Relaxed structures: LuBa2Cu3O6

Biaxial strain was applied to LuBa2Cu3O6 in the (110) plane. Positive strain is tensile. The atoms and the rest of the lattice relaxed, so that the only stress is the imposed one.

LuBa2Cu3O6 (P4/mmm), relaxed in r2SCAN+D4:
{"group": "P4/mmm", "cell": {"a": 3.816, "c": 11.866}, "sites": [["Ba", "2h", 0.5, 0.5, 0.1956], ["Cu", "1a", 0, 0, 0], ["Cu", "2g", 0, 0, 0.3689], ["Lu", "1d", 0.5, 0.5, 0.5], ["O", "2g", 0, 0, 0.1511], ["O", "4i", 0, 0.5, 0.3828]]}

LuBa2Cu3O6 (P4/mmm), -2% biaxial strain in the (110) plane, relaxed in r2SCAN:
{"group": "Cmmm", "cell": {"a": 5.298, "b": 5.466, "c": 11.69}, "sites": [["Ba", "4l", 0, 0.5, 0.1943], ["Cu", "2a", 0, 0, 0], ["Cu", "4k", 0, 0, 0.3665], ["Lu", "2c", 0, 0.5, 0.5], ["O", "4k", 0, 0, 0.1528], ["O", "8m", 0.25, 0.25, 0.3814]]}

LuBa2Cu3O6 (P4/mmm), -2% biaxial strain in the (110) plane, relaxed in PBEsol:
{"group": "Cmmm", "cell": {"a": 5.274, "b": 5.444, "c": 11.565}, "sites": [["Ba", "4l", 0, 0.5, 0.1948], ["Cu", "2a", 0, 0, 0], ["Cu", "4k", 0, 0, 0.3647], ["Lu", "2c", 0, 0.5, 0.5], ["O", "4k", 0, 0, 0.1539], ["O", "8m", 0.25, 0.25, 0.3804]]}

LuBa2Cu3O6 (P4/mmm), -1% biaxial strain in the (110) plane, relaxed in r2SCAN:
{"group": "Cmmm", "cell": {"a": 5.352, "b": 5.436, "c": 11.81}, "sites": [["Ba", "4l", 0, 0.5, 0.1949], ["Cu", "2a", 0, 0, 0], ["Cu", "4k", 0, 0, 0.3678], ["Lu", "2c", 0, 0.5, 0.5], ["O", "4k", 0, 0, 0.1517], ["O", "8m", 0.25, 0.25, 0.3823]]}

LuBa2Cu3O6 (P4/mmm), -1% biaxial strain in the (110) plane, relaxed in PBEsol:
{"group": "Cmmm", "cell": {"a": 5.328, "b": 5.412, "c": 11.683}, "sites": [["Ba", "4l", 0, 0.5, 0.1957], ["Cu", "2a", 0, 0, 0], ["Cu", "4k", 0, 0, 0.3662], ["Lu", "2c", 0, 0.5, 0.5], ["O", "4k", 0, 0, 0.1527], ["O", "8m", 0.25, 0.25, 0.3812]]}

LuBa2Cu3O6 (P4/mmm), +1% biaxial strain in the (110) plane, relaxed in r2SCAN:
{"group": "Cmmm", "cell": {"a": 5.379, "b": 5.461, "c": 12.048}, "sites": [["Ba", "4l", 0, 0.5, 0.1965], ["Cu", "2a", 0, 0, 0], ["Cu", "4k", 0, 0, 0.3711], ["Lu", "2c", 0, 0.5, 0.5], ["O", "4k", 0, 0, 0.1493], ["O", "8m", 0.25, 0.25, 0.384]]}

LuBa2Cu3O6 (P4/mmm), +1% biaxial strain in the (110) plane, relaxed in PBEsol:
{"group": "Cmmm", "cell": {"a": 5.352, "b": 5.435, "c": 11.919}, "sites": [["Ba", "4l", 0, 0.5, 0.1975], ["Cu", "2a", 0, 0, 0], ["Cu", "4k", 0, 0, 0.3698], ["Lu", "2c", 0, 0.5, 0.5], ["O", "4k", 0, 0, 0.1502], ["O", "8m", 0.25, 0.25, 0.3828]]}

LuBa2Cu3O6 (P4/mmm), +2% biaxial strain in the (110) plane, relaxed in r2SCAN:
{"group": "Cmmm", "cell": {"a": 5.351, "b": 5.515, "c": 12.167}, "sites": [["Ba", "4l", 0, 0.5, 0.1973], ["Cu", "2a", 0, 0, 0], ["Cu", "4k", 0, 0, 0.3728], ["Lu", "2c", 0, 0.5, 0.5], ["O", "4k", 0, 0, 0.1481], ["O", "8m", 0.25, 0.25, 0.3848]]}

LuBa2Cu3O6 (P4/mmm), +2% biaxial strain in the (110) plane, relaxed in PBEsol:
{"group": "Cmmm", "cell": {"a": 5.322, "b": 5.489, "c": 12.037}, "sites": [["Ba", "4l", 0, 0.5, 0.1983], ["Cu", "2a", 0, 0, 0], ["Cu", "4k", 0, 0, 0.3717], ["Lu", "2c", 0, 0.5, 0.5], ["O", "4k", 0, 0, 0.149], ["O", "8m", 0.25, 0.25, 0.3837]]}

LuBa2Cu3O6 (P4/mmm), +2% biaxial strain in the (110) plane, relaxed in r2SCAN+D4:
{"group": "Cmmm", "cell": {"a": 5.341, "b": 5.504, "c": 12.105}, "sites": [["Ba", "4l", 0, 0.5, 0.1972], ["Cu", "2a", 0, 0, 0], ["Cu", "4k", 0, 0, 0.3723], ["Lu", "2c", 0, 0.5, 0.5], ["O", "4k", 0, 0, 0.1487], ["O", "8m", 0.25, 0.25, 0.3845]]}

LuBa2Cu3O6 (P4/mmm), +2% biaxial strain in the (110) plane, other dimensions held, relaxed in r2SCAN:
{"group": "Cmmm", "cell": {"a": 5.407, "b": 5.515, "c": 12.167}, "sites": [["Ba", "4l", 0, 0.5, 0.1976], ["Cu", "2a", 0, 0, 0], ["Cu", "4k", 0, 0, 0.3734], ["Lu", "2c", 0, 0.5, 0.5], ["O", "4k", 0, 0, 0.1481], ["O", "8m", 0.25, 0.25, 0.3849]]}

LuBa2Cu3O6 (P4/mmm), +2% biaxial strain in the (110) plane, other dimensions held, relaxed in PBEsol:
{"group": "Cmmm", "cell": {"a": 5.381, "b": 5.489, "c": 12.037}, "sites": [["Ba", "4l", 0, 0.5, 0.1988], ["Cu", "2a", 0, 0, 0], ["Cu", "4k", 0, 0, 0.3725], ["Lu", "2c", 0, 0.5, 0.5], ["O", "4k", 0, 0, 0.149], ["O", "8m", 0.25, 0.25, 0.3837]]}
